Relaxed structures: ScGa2N3

One point defect at a time was put into ScGa2N3: Ga vacancy (site 2 of 4); Li interstitial. The perfect cell has 48 atoms. Its lattice was held, and the atoms relaxed.

A neutral Ga vacancy (site 2 of 4) in ScGa2N3 (P3m1), 48-atom cell, spin-polarized, relaxed in LDA:
{"group": "P3m1", "cell": {"a": 6.481, "c": 15.763}, "sites": [["Ga", "1a", 0, 0, 0.9964], ["Ga", "1b", "1/3", "2/3", 0.1572], ["Ga", "1b", "1/3", "2/3", 0.8384], ["Ga", "3d", 0.0043, 0.5021, 0.6785], ["Ga", "3d", 0.3328, 0.1664, 0.1575], ["Ga", "3d", 0.3346, 0.1673, 0.836], ["Ga", "3d", 0.5001, 0.0001, 0.9974], ["N", "1a", 0, 0, 0.1197], ["N", "1a", 0, 0, 0.456], ["N", "1a", 0, 0, 0.8117], ["N", "1b", "1/3", "2/3", 0.2784], ["N", "1b", "1/3", "2/3", 0.6388], ["N", "1b", "1/3", "2/3", 0.961], ["N", "3d", 0.0015, 0.5007, 0.4552], ["N", "3d", 0.0015, 0.5008, 0.801], ["N", "3d", 0.3329, 0.1665, 0.2788], ["N", "3d", 0.3345, 0.1672, 0.9603], ["N", "3d", 0.3754, 0.1877, 0.634], ["N", "3d", 0.5001, 0.0002, 0.1202], ["Sc", "1a", 0, 0, 0.3246], ["Sc", "1b", "1/3", "2/3", 0.5036], ["Sc", "3d", 0.0002, 0.5001, 0.3239], ["Sc", "3d", 0.3343, 0.1671, 0.5034]]}

A neutral Li interstitial in ScGa2N3 (P3m1), 48-atom cell, spin-polarized, relaxed in LDA:
{"group": "P3m1", "cell": {"a": 6.481, "c": 15.763}, "sites": [["Ga", "1b", "1/3", "2/3", 0.6737], ["Ga", "1b", "1/3", "2/3", 0.9991], ["Ga", "1c", "2/3", "1/3", 0.1578], ["Ga", "1c", "2/3", "1/3", 0.834], ["Ga", "3d", 0.1665, 0.3329, 0.1574], ["Ga", "3d", 0.1718, 0.3436, 0.8389], ["Ga", "3d", 0.3346, 0.1673, 0.9971], ["Ga", "3d", 0.3439, 0.1719, 0.6685], ["Li", "1a", 0, 0, 0.7497], ["N", "1b", "1/3", "2/3", 0.12], ["N", "1b", "1/3", "2/3", 0.4549], ["N", "1b", "1/3", "2/3", 0.7982], ["N", "1c", "2/3", "1/3", 0.2783], ["N", "1c", "2/3", "1/3", 0.6341], ["N", "1c", "2/3", "1/3", 0.9566], ["N", "3d", 0.1656, 0.3312, 0.6389], ["N", "3d", 0.1667, 0.3335, 0.2775], ["N", "3d", 0.1672, 0.3344, 0.9598], ["N", "3d", 0.3281, 0.1641, 0.7965], ["N", "3d", 0.3315, 0.1657, 0.4543], ["N", "3d", 0.3339, 0.167, 0.1188], ["Sc", "1b", "1/3", "2/3", 0.3239], ["Sc", "1c", "2/3", "1/3", 0.4976], ["Sc", "3d", 0.1668, 0.3337, 0.5014], ["Sc", "3d", 0.3324, 0.1662, 0.3236]]}
